Relaxed structures: BN

In BN, every B atom was replaced by Al or Ga. Each began in the structure of BN, and the atoms and the lattice relaxed within its symmetry.

BN (Fmm2), relaxed in vdW-DF3-opt1 (Quantum ESPRESSO):
{"group": "Fmm2", "cell": {"a": 2.512, "b": 6.538, "c": 4.344}, "sites": [["B", "4a", 0, 0, 0.0001], ["N", "4a", 0, 0, 0.6665]]}

BN (Fmm2), relaxed in LDA (CP2K):
{"group": "Fmm2", "cell": {"a": 2.492, "b": 6.583, "c": 4.31}, "sites": [["B", "4a", 0, 0, 0.0001], ["N", "4a", 0, 0, 0.6665]]}

AlN (Fmm2), unstable to distortion according to a learned potential, relaxed in rVV10 (our DFT code):
{"group": "Fmm2", "cell": {"a": 3.234, "b": 5.938, "c": 5.304}, "sites": [["Al", "4a", 0, 0, 0.0054], ["N", "4a", 0, 0, 0.6612]]}

GaN (Fmm2), unstable to distortion according to a learned potential, relaxed in rVV10 (our DFT code) (doubtful):
{"group": "Fmm2", "cell": {"a": 3.283, "b": 6.362, "c": 5.534}, "sites": [["Ga", "4a", 0, 0, 0.0026], ["N", "4a", 0, 0, 0.664]]}

GaN (Fmm2), unstable to distortion according to a learned potential, relaxed in rev-vdW-DF2 (VASP):
{"group": "Fmm2", "cell": {"a": 3.271, "b": 6.144, "c": 5.477}, "sites": [["Ga", "4a", 0, 0, 0.0033], ["N", "4a", 0, 0, 0.6633]]}

GaN (Fmm2), unstable to distortion according to a learned potential, relaxed in vdW-DF3-opt1 (Quantum ESPRESSO):
{"group": "Fmm2", "cell": {"a": 3.266, "b": 6.0, "c": 5.443}, "sites": [["Ga", "4a", 0, 0, 0.0037], ["N", "4a", 0, 0, 0.6629]]}

GaN (Fmm2), unstable to distortion according to a learned potential, relaxed in LDA (CP2K) (doubtful: it relaxed to a cell whose proportions differ from the given one's by over 8%):
{"group": "Fmm2", "cell": {"a": 3.263, "b": 5.838, "c": 5.401}, "sites": [["Ga", "4a", 0, 0, 0.0044], ["N", "4a", 0, 0, 0.6622]]}
